Relaxed structures: Ta2Pd4Au3

Films of Ta2Pd4Au3 were cut with (001) or (100) faces. Each has the bulk's composition, and bare surfaces. Indices refer to the conventional cell of the ordered crystal (C2/m). The in-plane lattice was held at the bulk's, and all atoms relaxed.

Ta2Pd4Au3 (C2/m), relaxed in r2SCAN:
{"group": "C2/m", "cell": {"a": 8.902, "b": 3.93, "c": 8.628, "beta": 107.65}, "sites": [["Au", "2a", 0, 0, 0], ["Au", "4i", 0.169, 0.5, 0.5597], ["Pd", "4i", 0.0007, 0, 0.6785], ["Pd", "4i", 0.1684, 0.5, 0.892], ["Ta", "4i", 0.1692, 0.5, 0.2231]]}

The (001) surface of Ta2Pd4Au3 (C2/m), 16.3 Å film, relaxed in r2SCAN:
18
Lattice="3.9297 0 0 -1.9648 4.451 0 0 0 28.3157" pbc="T T F"
Au 0 4.383 6.493
Pd 0 1.773 7.432
Ta 1.965 3.483 8.143
Pd 1.965 0.878 9.194
Au 0 2.67 10.067
Pd 1.965 4.426 10.949
Ta 1.965 1.699 11.869
Pd 0 3.466 12.703
Au 0 0.823 13.672
Au 1.965 2.576 14.643
Pd 0 4.385 15.613
Ta 0 1.701 16.447
Pd 1.965 3.425 17.366
Au 1.965 0.73 18.248
Pd 0 2.522 19.121
Ta 1.965 4.368 20.173
Pd 1.965 1.627 20.883
Au 0 3.468 21.823

The (001) surface of Ta2Pd4Au3 (C2/m), 16.3 Å film, relaxed in PBEsol:
18
Lattice="3.9172 0 0 -1.9586 4.4228 0 0 0 28.3157" pbc="T T F"
Au 0 4.368 6.571
Pd 0 1.762 7.504
Ta 1.959 3.466 8.198
Pd 1.959 0.869 9.246
Au 0 2.647 10.111
Pd 1.959 4.389 10.978
Ta 1.959 1.686 11.891
Pd 0 3.448 12.727
Au 0 0.818 13.679
Au 1.959 2.561 14.636
Pd 0 4.353 15.589
Ta 0 1.692 16.424
Pd 1.959 3.412 17.338
Au 1.959 0.731 18.205
Pd 0 2.509 19.07
Ta 1.959 4.335 20.118
Pd 1.959 1.617 20.812
Au 0 3.434 21.744

The (100) surface of Ta2Pd4Au3 (C2/m), 8.4 Å film, relaxed in r2SCAN:
18
Lattice="3.9297 0 0 0 8.6284 0 0 0 20.0634" pbc="T T F"
Au 0 2.912 6.408
Pd 0 8.544 6.564
Ta 0 5.688 6.848
Pd 1.965 1.438 7.807
Pd 1.965 4.363 7.763
Au 1.965 7.237 7.789
Ta 0 0.157 9.195
Au 0 3.002 9.388
Pd 0 5.836 9.377
Au 1.965 1.546 10.675
Pd 1.965 7.341 10.687
Ta 1.965 4.391 10.868
Pd 0 0.186 12.301
Pd 0 3.11 12.256
Au 0 5.94 12.275
Ta 1.965 7.489 13.216
Pd 1.965 4.633 13.5
Au 1.965 1.637 13.656

The (100) surface of Ta2Pd4Au3 (C2/m), 8.4 Å film, relaxed in PBEsol:
18
Lattice="3.9172 0 0 0 8.5471 0 0 0 20.0634" pbc="T T F"
Au 0 2.895 6.474
Pd 0 8.481 6.591
Ta 0 5.641 6.843
Pd 1.959 1.43 7.83
Pd 1.959 4.341 7.81
Au 1.959 7.177 7.799
Ta 0 0.15 9.213
Au 0 2.974 9.393
Pd 0 5.795 9.375
Au 1.959 1.531 10.67
Pd 1.959 7.258 10.688
Ta 1.959 4.355 10.85
Pd 0 3.076 12.233
Pd 0 0.164 12.254
Au 0 5.875 12.265
Ta 1.959 7.411 13.221
Pd 1.959 4.571 13.472
Au 1.959 1.61 13.59
